Relaxed structures: SiGe

One point defect at a time was put into SiGe: Si vacancy; Ge-on-Si antisite; Ge vacancy. The perfect cell has 32 atoms. Its lattice was held, and the atoms relaxed.

A neutral Si vacancy in SiGe (C2/c), 32-atom cell, relaxed in r2SCAN:
{"group": "P-1", "cell": {"a": 9.582, "b": 9.607, "c": 9.607, "alpha": 90.11, "beta": 119.84, "gamma": 119.84}, "sites": [["Ge", "2i", 0.0989, 0.2007, 0.7998], ["Ge", "2i", 0.1001, 0.683, 0.3142], ["Ge", "2i", 0.1077, 0.0659, 0.4524], ["Ge", "2i", 0.1102, 0.5595, 0.9543], ["Ge", "2i", 0.3665, 0.674, 0.7843], ["Ge", "2i", 0.3977, 0.5532, 0.4434], ["Ge", "2i", 0.4017, 0.0577, 0.9498], ["Ge", "2i", 0.4026, 0.1953, 0.2996], ["Si", "1g", 0, 0.5, 0.5], ["Si", "2i", 0.0948, 0.7991, 0.8879], ["Si", "2i", 0.0975, 0.1487, 0.0525], ["Si", "2i", 0.101, 0.3224, 0.4107], ["Si", "2i", 0.3983, 0.9411, 0.3526], ["Si", "2i", 0.4007, 0.0993, 0.6972], ["Si", "2i", 0.4038, 0.4445, 0.8527], ["Si", "2i", 0.4064, 0.6075, 0.2003]]}

A neutral Si vacancy in SiGe (C2/c), 32-atom cell, relaxed in PBEsol:
{"group": "P-1", "cell": {"a": 9.527, "b": 9.553, "c": 9.553, "alpha": 90.07, "beta": 119.85, "gamma": 119.85}, "sites": [["Ge", "2i", 0.0992, 0.1996, 0.7995], ["Ge", "2i", 0.104, 0.6833, 0.3207], ["Ge", "2i", 0.1099, 0.0688, 0.452], ["Ge", "2i", 0.11, 0.5581, 0.9513], ["Ge", "2i", 0.3605, 0.6739, 0.7824], ["Ge", "2i", 0.394, 0.5521, 0.4425], ["Ge", "2i", 0.4014, 0.06, 0.9503], ["Ge", "2i", 0.4014, 0.194, 0.2996], ["Si", "1g", 0, 0.5, 0.5], ["Si", "2i", 0.0952, 0.7994, 0.8875], ["Si", "2i", 0.0982, 0.1506, 0.0531], ["Si", "2i", 0.0985, 0.3229, 0.4148], ["Si", "2i", 0.3959, 0.939, 0.3511], ["Si", "2i", 0.4015, 0.0999, 0.6975], ["Si", "2i", 0.4027, 0.4457, 0.8506], ["Si", "2i", 0.4037, 0.6035, 0.199]]}

A neutral Ge-on-Si antisite in SiGe (C2/c), 32-atom cell, relaxed in r2SCAN:
32
Lattice="-9.5817 0 -0.0097 4.786 6.7997 -4.8125 4.786 -6.7997 -4.8125" pbc="T T T"
Si 4.798 0.648 -8.681
Ge 2.416 0.659 -8.188
Ge 3.368 -2.682 -7.187
Ge 6.218 -0.719 -7.245
Ge -1.413 0.721 -7.198
Ge 1.394 2.719 -7.235
Si -2.427 -4.053 -6.268
Si -2.428 2.752 -6.276
Si 2.362 -0.672 -6.234
Si 4.814 -4.053 -5.765
Si 0.019 -0.657 -5.773
Si 4.807 2.741 -5.777
Ge 3.806 -6.08 -4.845
Ge 0.98 -4.114 -4.793
Ge -0.982 -2.687 -4.845
Ge -3.82 -0.713 -4.793
Ge 3.804 0.717 -4.837
Ge 0.961 2.688 -4.775
Ge -0.99 4.127 -4.844
Ge -3.844 6.057 -4.814
Si -4.826 -2.738 -3.869
Si -0.033 0.65 -3.865
Si -4.827 4.035 -3.869
Si 2.416 -2.744 -3.371
Si -2.373 0.652 -3.372
Si 2.417 4.046 -3.359
Ge -1.419 -2.677 -2.379
Ge 1.412 -0.719 -2.448
Ge -6.214 0.716 -2.379
Ge -3.371 2.682 -2.446
Si -2.421 -0.648 -1.457
Si -4.762 -0.653 -0.967

A neutral Ge-on-Si antisite in SiGe (C2/c), 32-atom cell, relaxed in PBEsol:
32
Lattice="-9.5267 0 -0.0081 4.7593 6.7597 -4.788 4.7593 -6.7597 -4.788" pbc="T T T"
Si 4.773 0.651 -8.626
Ge 2.406 0.658 -8.146
Ge 6.17 -0.725 -7.209
Ge -1.381 0.733 -7.159
Ge 1.364 2.691 -7.195
Ge 3.372 -2.655 -7.149
Si -2.414 -4.037 -6.224
Si 2.348 -0.687 -6.176
Si -2.416 2.73 -6.237
Si 0.02 -0.664 -5.753
Si 4.782 2.714 -5.764
Si 4.79 -4.039 -5.746
Ge 3.767 -6.035 -4.822
Ge 0.995 -4.102 -4.769
Ge -0.994 -2.661 -4.82
Ge -3.78 -0.717 -4.768
Ge 3.762 0.727 -4.812
Ge -1.009 4.118 -4.822
Ge -3.8 6.007 -4.785
Ge 0.969 2.665 -4.745
Si -4.799 -2.712 -3.839
Si -0.034 0.656 -3.835
Si -4.801 4.016 -3.841
Si 2.405 -2.715 -3.371
Si -2.357 0.657 -3.365
Si 2.406 4.031 -3.352
Ge -1.393 -2.65 -2.365
Ge 1.386 -0.725 -2.437
Ge -6.159 0.724 -2.363
Ge -3.368 2.656 -2.436
Si -2.408 -0.653 -1.44
Si -4.732 -0.659 -0.973

A neutral Ge vacancy in SiGe (C2/c), 32-atom cell, relaxed in r2SCAN:
31
Lattice="-9.5817 0 -0.0097 4.786 6.7997 -4.8125 4.786 -6.7997 -4.8125" pbc="T T T"
Si 4.827 0.675 -8.667
Si 2.506 0.853 -8.172
Ge 3.406 -2.649 -7.189
Ge 6.268 -0.667 -7.247
Ge -1.361 0.765 -7.199
Si -2.412 -4.061 -6.29
Si 2.365 -0.563 -6.307
Si -2.467 2.751 -6.284
Si 4.703 2.736 -5.865
Si 0.009 -0.659 -5.755
Si 4.851 -4.02 -5.691
Ge 3.792 -6.115 -4.865
Ge 1.139 2.741 -4.868
Ge -0.917 4.096 -4.879
Ge 0.972 -4.048 -4.754
Ge -1.084 -2.693 -4.764
Ge -3.76 -0.674 -4.815
Ge 3.815 0.722 -4.817
Ge -3.738 6.162 -4.768
Si 0.046 0.706 -3.877
Si -4.797 4.067 -3.942
Si -4.648 -2.688 -3.769
Si 2.522 -2.704 -3.348
Si -2.31 0.61 -3.325
Si 2.466 4.108 -3.343
Ge -2.367 -3.377 -2.41
Ge 1.416 -0.718 -2.434
Ge -6.213 0.714 -2.385
Ge -3.352 2.696 -2.444
Si -2.452 -0.806 -1.459
Si -4.773 -0.627 -0.965

A neutral Ge vacancy in SiGe (C2/c), 32-atom cell, relaxed in PBEsol:
31
Lattice="-9.5267 0 -0.0081 4.7593 6.7597 -4.788 4.7593 -6.7597 -4.788" pbc="T T T"
Si 4.786 0.682 -8.61
Si 2.468 0.898 -8.141
Ge 6.211 -0.677 -7.21
Ge -1.342 0.767 -7.16
Ge 3.403 -2.622 -7.146
Si 2.344 -0.556 -6.282
Si -2.391 -4.038 -6.236
Si -2.47 2.725 -6.243
Si 4.659 2.734 -5.887
Si 4.823 -4 -5.653
Si 0.005 -0.671 -5.73
Ge 1.152 2.7 -4.878
Ge -0.927 4.071 -4.853
Ge 3.746 -6.078 -4.847
Ge -3.727 -0.692 -4.78
Ge 3.783 0.738 -4.803
Ge 0.982 -4.025 -4.729
Ge -1.097 -2.653 -4.703
Ge -3.691 6.125 -4.735
Si 0.051 0.718 -3.852
Si -4.768 4.046 -3.929
Si -4.603 -2.687 -3.695
Si 2.526 -2.678 -3.339
Si -2.288 0.603 -3.301
Si 2.447 4.084 -3.345
Ge -2.351 -3.356 -2.397
Ge 1.397 -0.72 -2.422
Ge -6.155 0.724 -2.372
Ge -3.348 2.669 -2.437
Si -2.413 -0.851 -1.441
Si -4.73 -0.635 -0.971
